Crystal record: Cd2Pb2SeTe3 (Fmm2)

This crystal was built from Cd2Hg2SeTe3 (Fmm2; itself made from CdTe by substitution) by replacing Hg by Pb.

We optimised the atoms and lattice with plane-wave HSE06 in VASP, keeping the symmetry. For comparison we relaxed it with r2SCAN (VASP) and the machine-learned potential PET-OMAD-S.

Computing times, on virtual CPUs of a shared Intel Xeon server
Method | k-points | One run
HSE06 (VASP) | 3×3×3 | not given
r2SCAN (VASP) | 7×7×7 | not given
mBJ (VASP) | 7×7×7 | not given
TASK (GPAW) | 7×7×7 | 8.8 min on 8 CPUs
SOGGA11-X (VASP) | 3×3×3 | not given
PET-OMAD-S | n/a | under 1 s on 1 CPU
One run is the wall time to compute the 8-atom cell from scratch, at fixed geometry with those k-points, plus any analysis of its bands, orbitals and charges, which differs between methods. Semilocal runs correct the energies, forces and stresses of HSE06 (VASP) and SOGGA11-X (VASP) for a coarse k-mesh, and a single run's time leaves them out.

A machine-learned potential finds that this structure, once disturbed, distorts and gains at least 48 meV per atom. Spin-orbit coupling is left out of the properties listed below, though the crystal holds Pb and Te. The HSE06 k-mesh is coarse, which can put its gap about 0.05 eV off.

The crystal is orthorhombic (Fmm2). Its primitive cell in POSCAR format:
Cd2Pb2SeTe3
1.0
0 4.654 7.0063
4.84 0 7.0063
4.84 4.654 0
Se Cd Te Pb
1 2 3 2
Direct
0.6445 0.6445 0.3555
0.506 0.9886 0.0114
0.9886 0.506 0.494
0.1338 0.1338 0.8662
0.8575 0.8575 0.6425
0.3575 0.3575 0.1425
0.7417 0.2704 0.2583
0.2704 0.7417 0.7296

Property | Method and value
Band gap (eV) | HSE06 gives 1.18, r2SCAN gives 0.88
Formation energy (eV/atom) | HSE06 gives −0.417, r2SCAN gives −0.424, PET-OMAD-S gives −0.251
Volume per atom (Å³) | HSE06 gives 39.45, r2SCAN gives 39.34, PET-OMAD-S gives 38.11
Harmonic-mean electron mass (m_e) | r2SCAN gives 0.284

In HSE06 the gap is indirect. SOGGA11-X typically makes a semiconductor's gap 1.6 eV too wide. The hybrid SOGGA11-X in the program VASP disagrees on the band gap, giving 2.52 eV. LDA in the program GPAW disagrees on the band gap, giving 0.45 eV.

At 0 K, PET-OMAD-S finds it unstable against strain.